Relaxed structures: Li3AuCl4

In Li3AuCl4, every Cl atom was replaced by F, Br or I. Each began in the structure of Li3AuCl4, and the atoms and the lattice relaxed within its symmetry.

Li3AuBr4 (I4/mmm), held on the lattice of Li3AuCl4, relaxed in PBE (VASP):
{"group": "I4/mmm", "cell": {"a": 5.185, "c": 11.429}, "sites": [["Au", "2a", 0, 0, 0], ["Br", "4c", 0, 0.5, 0], ["Br", "4e", 0, 0, 0.2746], ["Li", "2b", 0, 0, 0.5], ["Li", "4d", 0, 0.5, 0.25]]}
